Ba2LaAu (P4/mmm)

Ba2LaAu was modelled from Ba2SrAu (P4/mmm) by replacing Sr by La.

Method
Our DFT code relaxed the cell in r2SCAN, with our DFT code's soft PAW datasets, plane waves to 500 eV, Gaussian smearing of 0.1 eV. A copy was also relaxed with the hybrid HSE06 (our DFT code).

Computing times, on virtual CPUs of a shared AMD EPYC server
Method | k-points | One run
r2SCAN (our DFT code) | 10×10×4 | 40 s on 1 CPU
r2SCAN+SOC (our DFT code) | 10×10×4 | 47 s on 2 CPUs
HSE06 (our DFT code) | 8×8×3 | 49 s on 2 CPUs
One run is the wall time to compute the 4-atom cell from scratch, at fixed geometry with those k-points, plus any analysis of its bands, orbitals and charges, which differs between methods.

The plasma energy is the unscreened one, from the bands' slopes on the Fermi surface, which was sampled on a fine grid of its own, and not on the k-mesh. It is not the plasmon's energy, which is shifted by transitions between bands. Among metals that have been measured, Drude fits to optical data mostly come within 10% of such values for simple and noble metals. They are up to about 40% lower for transition metals and their compounds, and lower still for strongly correlated ones. The mean over directions is a root mean square. Spin-orbit coupling can matter with Au: in tests on metals with 5d elements, it lowered the plasma energy by 5% typically and 17% at most. The product ρλ of resistivity and mean free path follows from the Fermi surface alone, which was sampled on a fine grid of its own, and not on the k-mesh. It assumes one mean free path λ for all electrons, and gives neither ρ nor λ by itself. The smaller it is, the less resistivity a thin film's or wire's surfaces add. As a guide to real films it is rough: among metals that have been measured, fits to resistivity against thickness match it for some, and are larger for most, at times tenfold. The mean over directions is a harmonic one. Spin-orbit coupling can matter with Au: in tests on W and Pt, it raised ρλ by 10 to 25%. HSE06 tends to make a metal's bands too wide and its moments too large, so a GGA is often nearer to measurement.

Properties
Formation energy (eV/atom): r2SCAN gives −0.264, HSE06 gives −0.206
Volume per atom (Å³): r2SCAN gives 40.88, HSE06 gives 41.52
Drude plasma energy (mean over directions), in eV: r2SCAN gives 3.52
Resistivity times mean free path, ρλ (mean over directions), in 10⁻¹⁶ Ω m²: r2SCAN gives 15.1

It has no band gap in r2SCAN. It has none in HSE06 either. PBEsol in our DFT code disagrees on the volume per atom, giving 37.35 Å³.

Stability
At 0 K, PBEsol in our DFT code finds an imaginary vibration in a supercell of 72 atoms, which may only come from too few k-points, though PBEsol in the program VASP finds no imaginary vibration at the zone centre.

Structure
The crystal is tetragonal (P4/mmm). Its primitive cell in POSCAR format:
Ba2LaAu
1.0
3.9545 0 0
0 3.9545 0
0 0 10.4574
La Ba Au
1 2 1
Direct
0.5 0.5 0
0 0 0.3149
0 0 0.6851
0.5 0.5 0.5